Relaxed structures: Hf3Rh5

In Hf3Rh5, every Rh atom was replaced by Ir or Pt. Each began in the structure of Hf3Rh5, and the atoms and the lattice relaxed within its symmetry.

Hf3Rh5 (Pbam), relaxed in r2SCAN (our DFT code):
{"group": "Pbam", "cell": {"a": 5.581, "b": 10.828, "c": 4.267}, "sites": [["Hf", "2a", 0, 0, 0], ["Hf", "4h", 0.1562, 0.3545, 0.5], ["Rh", "2c", 0, 0.5, 0], ["Rh", "4g", 0.1017, 0.7579, 0], ["Rh", "4h", 0.183, 0.1073, 0.5]]}

Hf3Rh5 (Pbam), relaxed in PBEsol (our DFT code):
{"group": "Pbam", "cell": {"a": 5.548, "b": 10.799, "c": 4.231}, "sites": [["Hf", "2a", 0, 0, 0], ["Hf", "4h", 0.1597, 0.3547, 0.5], ["Rh", "2c", 0, 0.5, 0], ["Rh", "4g", 0.0953, 0.7562, 0], ["Rh", "4h", 0.1846, 0.1078, 0.5]]}

Hf3Rh5 (Pbam), relaxed in HSE06 (our DFT code):
{"group": "Pbam", "cell": {"a": 5.584, "b": 10.792, "c": 4.267}, "sites": [["Hf", "2a", 0, 0, 0], ["Hf", "4h", 0.1525, 0.3539, 0.5], ["Rh", "2c", 0, 0.5, 0], ["Rh", "4g", 0.1066, 0.7594, 0], ["Rh", "4h", 0.1822, 0.1067, 0.5]]}

Hf3Rh5 (Pbam), relaxed in BLYP (SIESTA):
{"group": "Pbam", "cell": {"a": 5.711, "b": 11.043, "c": 4.374}, "sites": [["Hf", "2a", 0, 0, 0], ["Hf", "4h", 0.1524, 0.354, 0.5], ["Rh", "2c", 0, 0.5, 0], ["Rh", "4g", 0.1083, 0.7604, 0], ["Rh", "4h", 0.1831, 0.1063, 0.5]]}

Hf3Ir5 (Pbam), relaxed in r2SCAN (our DFT code):
{"group": "Pbam", "cell": {"a": 5.62, "b": 11.149, "c": 4.179}, "sites": [["Hf", "2a", 0, 0, 0], ["Hf", "4h", 0.1818, 0.3571, 0.5], ["Ir", "2c", 0, 0.5, 0], ["Ir", "4g", 0.0594, 0.7532, 0], ["Ir", "4h", 0.2034, 0.1125, 0.5]]}

Hf3Ir5 (Pbam), relaxed in PBEsol (our DFT code):
{"group": "Pbam", "cell": {"a": 5.595, "b": 11.109, "c": 4.145}, "sites": [["Hf", "2a", 0, 0, 0], ["Hf", "4h", 0.1855, 0.3577, 0.5], ["Ir", "2c", 0, 0.5, 0], ["Ir", "4g", 0.0553, 0.7524, 0], ["Ir", "4h", 0.2069, 0.1135, 0.5]]}

Hf3Pt5 (Pbam), unstable to distortion according to a learned potential, relaxed in PBEsol (our DFT code):
{"group": "Pbam", "cell": {"a": 5.597, "b": 10.382, "c": 4.719}, "sites": [["Hf", "2a", 0, 0, 0], ["Hf", "4h", 0.1512, 0.349, 0.5], ["Pt", "2c", 0, 0.5, 0], ["Pt", "4g", 0.1996, 0.7431, 0], ["Pt", "4h", 0.1791, 0.0911, 0.5]]}

Hf3Pt5 (Pbam), unstable to distortion according to a learned potential, relaxed in HSE06 (our DFT code):
{"group": "Pbam", "cell": {"a": 5.645, "b": 10.383, "c": 4.762}, "sites": [["Hf", "2a", 0, 0, 0], ["Hf", "4h", 0.1513, 0.349, 0.5], ["Pt", "2c", 0, 0.5, 0], ["Pt", "4g", 0.2061, 0.7443, 0], ["Pt", "4h", 0.1803, 0.0902, 0.5]]}

Hf3Pt5 (Pbam), unstable to distortion according to a learned potential, relaxed in BLYP (SIESTA):
{"group": "Pbam", "cell": {"a": 5.775, "b": 10.577, "c": 4.865}, "sites": [["Hf", "2a", 0, 0, 0], ["Hf", "4h", 0.1457, 0.3511, 0.5], ["Pt", "2c", 0, 0.5, 0], ["Pt", "4g", 0.2053, 0.7519, 0], ["Pt", "4h", 0.1784, 0.092, 0.5]]}

Hf3Pt5 (Pbam), held on the lattice of Hf3Rh5, relaxed in r2SCAN (our DFT code):
{"group": "Pbam", "cell": {"a": 5.581, "b": 10.827, "c": 4.267}, "sites": [["Hf", "2a", 0, 0, 0], ["Hf", "4h", 0.1771, 0.3568, 0.5], ["Pt", "2c", 0, 0.5, 0], ["Pt", "4g", 0.0725, 0.7523, 0], ["Pt", "4h", 0.19, 0.1063, 0.5]]}

Hf3Pt5 (Pbam), held on the lattice of Hf3Rh5, relaxed in PBEsol (our DFT code):
{"group": "Pbam", "cell": {"a": 5.547, "b": 10.799, "c": 4.231}, "sites": [["Hf", "2a", 0, 0, 0], ["Hf", "4h", 0.1857, 0.3584, 0.5], ["Pt", "2c", 0, 0.5, 0], ["Pt", "4g", 0.0543, 0.7521, 0], ["Pt", "4h", 0.1974, 0.1089, 0.5]]}
